V5BO9 (Cmc21)

The starting structure is Materials Project mp-770506.

VASP relaxed the atoms and the lattice in PBE+U, with PBE PAW potentials (B, O, V_pv), a 520 eV cutoff, Gaussian smearing of 0.05 eV, U = 3.25 eV on V d and 4×4×3 k-points along the computed cell's own vectors. r2SCAN was run once at that geometry, with no U, from the same starting spins. The spins are collinear and spin–orbit coupling is left out, so no moment has an orbital part. An atom's moment is the part within a sphere round it, so the atoms' moments needn't add up to the cell's. In a test, such moments on V to Ni lay typically 0.2 to 0.4 μB from measured ordered moments. In a test, a search of spin orders like the one below ended with antiparallel spins for three in four known antiferromagnets, and with parallel ones for seven in eight ferromagnets.

Computing times, on virtual CPUs of a shared Intel Xeon server
Method | k-points | Work | Runs | Total CPU time
PBE+U (VASP) | 4×4×3 | 1 cell of 30 atoms, relaxed | 5 | 17 h
r2SCAN (VASP) | 4×4×3 | 1 cell of 30 atoms, fixed geometry | 1 | 2.7 h
A total includes any relaxation, mostly from another method's geometry, and further runs for band edges, spin states, other properties or references, whose cells and meshes can differ.

The PBE+U formation energy is against the pure elements, each relaxed by the same method but with no U on V. It includes the fitted corrections of Wang et al. (2021) that the Materials Project uses: −0.687 eV for each O and −1.700 eV for each V. In a test on known compounds, such values lay typically 0.05 eV per atom from measured enthalpies, and over 0.18 in one case of ten. It doesn't show whether the crystal is stable against other compounds.

Property | Method and value
Net spin moment of the 30-atom cell | PBE+U gives 20.00 μB, r2SCAN gives 20.00 μB
Formation energy | PBE+U gives −2.540 eV/atom
Volume | PBE+U gives 13.74 Å³ per atom

In PBE+U the state given has parallel spins, and a gap at the computed k-points. Its spins started with sizes of 3 μB on V. The crystal was first relaxed from a start with parallel spins, and two other patterns of signs were then tried at that geometry. The first state is the one given. The nearest other had antiparallel spins that don't cancel, with a net moment of 4.00 μB for this cell, and lay 7 meV per atom of V above it. So small a difference leaves the true order open. The relaxation kept the symmetry of the atoms and their starting spins. Any distortions of under 0.02 Å were then averaged out.

The crystal is orthorhombic (Cmc21). Its 30-atom cell in JSON:
{"lattice_angstrom": [[3.0779, -8.0091, 0.0], [3.0779, 8.0091, 0.0], [0.0, 0.0, 8.3614]], "species": ["B", "B", "O", "O", "O", "O", "O", "O", "O", "O", "O", "O", "O", "O", "O", "O", "O", "O", "O", "O", "V", "V", "V", "V", "V", "V", "V", "V", "V", "V"], "fractional": [[0.9856, 0.0144, 0.7267], [0.0144, 0.9856, 0.2267], [0.2421, 0.151, 0.2883], [0.4492, 0.0716, 0.6927], [0.8075, 0.1925, 0.9426], [0.9573, 0.0427, 0.1056], [0.6625, 0.3375, 0.3577], [0.5452, 0.4548, 0.5719], [0.6466, 0.3534, 0.0395], [0.151, 0.2421, 0.7883], [0.9284, 0.5508, 0.6927], [0.0716, 0.4492, 0.1927], [0.849, 0.7579, 0.2883], [0.4548, 0.5452, 0.0719], [0.3534, 0.6466, 0.5395], [0.1925, 0.8075, 0.4426], [0.0427, 0.9573, 0.6056], [0.3375, 0.6625, 0.8577], [0.5508, 0.9284, 0.1927], [0.7579, 0.849, 0.7883], [0.3597, 0.1357, 0.4969], [0.6995, 0.3005, 0.8303], [0.7454, 0.2546, 0.1785], [0.5573, 0.4427, 0.1937], [0.8643, 0.6403, 0.4969], [0.1357, 0.3597, 0.9969], [0.4427, 0.5573, 0.6937], [0.3005, 0.6995, 0.3303], [0.2546, 0.7454, 0.6785], [0.6403, 0.8643, 0.9969]]}

Spin moments in μB, in the same order of atoms:
PBE+U: 0.02 0.02 −0.02 −0.04 −0.02 0.00 0.01 −0.03 −0.04 −0.02 −0.04 −0.04 −0.02 −0.03 −0.04 −0.02 0.00 0.01 −0.04 −0.02 1.94 1.91 1.94 1.91 1.94 1.94 1.91 1.91 1.94 1.94
r2SCAN: 0.02 0.02 −0.02 −0.06 −0.02 0.00 0.03 −0.04 −0.06 −0.02 −0.06 −0.06 −0.02 −0.04 −0.06 −0.02 0.00 0.03 −0.06 −0.02 1.94 1.86 1.88 1.88 1.94 1.94 1.88 1.86 1.88 1.94